Tetragonal PbSrTi2O6 from first principles

This crystal was modelled from BaSrTi2O6 (P4mm; itself made from BaTiO3 by substitution) by replacing Ba by Pb.

How was it computed?
PBEsol: plane-wave DFT (VASP), gave the structure
G0W0@PBE: many-body GW (VASP), at the PBEsol geometry
SevenNet-l3i5: machine-learned potential, relaxed for itself

Computing times, on virtual CPUs of a shared server
Method | k-points | One run
PBEsol (VASP) | 7×7×3 | 2.2 min on 1 CPU
r2SCAN (VASP) | 7×7×3 | 4.2 min on 1 CPU
r2SCAN0 (VASP) | 4×4×2 | 4.7 min on 8 CPUs
G0W0@PBE (VASP) | 3×3×2 | 8.4 min on 16 CPUs
SevenNet-l3i5 | n/a | 1 s on 1 CPU
One run is the wall time to compute the 10-atom cell from scratch, at fixed geometry with those k-points, plus any analysis of its bands, orbitals and charges, which differs between methods.

The G0W0@PBE k-mesh misses a band edge, which was reached by a step of 0.43 eV along the PBEsol bands. Spin-orbit coupling is left out of the properties listed below, though the crystal holds Pb.

Where are the atoms?
The crystal is tetragonal (P4mm). Its primitive cell in POSCAR format:
PbSrTi2O6
1.0
3.8983 0 0
0 3.8983 0
0 0 7.9063
O Ti Sr Pb
6 2 1 1
Direct
0 0.5 0.0327
0.5 0 0.0327
0 0 0.2796
0 0.5 0.523
0.5 0 0.523
0 0 0.7805
0 0 0.0471
0 0 0.5443
0.5 0.5 0.2978
0.5 0.5 0.7994

Ti has 6 O at 1.84 to 2.11 Å.

What does the calculation predict?
Property | PBEsol | G0W0@PBE | SevenNet-l3i5
Band gap (eV) | 1.85 | 3.35 | n/a
Formation energy (eV/atom) | −2.845 | n/a | −2.721
Volume per atom (Å³) | 12.02 | n/a | 12.65
Mean electronic permittivity | 6.99 | n/a | n/a
Highest TO phonon at Γ (cm⁻¹) | 762 | n/a | 769

In PBEsol the gap is indirect; the valence edge is mainly O p; the conduction edge is mainly Ti d. The hybrid r2SCAN0 in the program VASP disagrees on the band gap, giving 4.34 eV.

What is known of its stability?
At 0 K, PBEsol finds it unstable, with imaginary vibration at the zone centre (down to 69i cm⁻¹).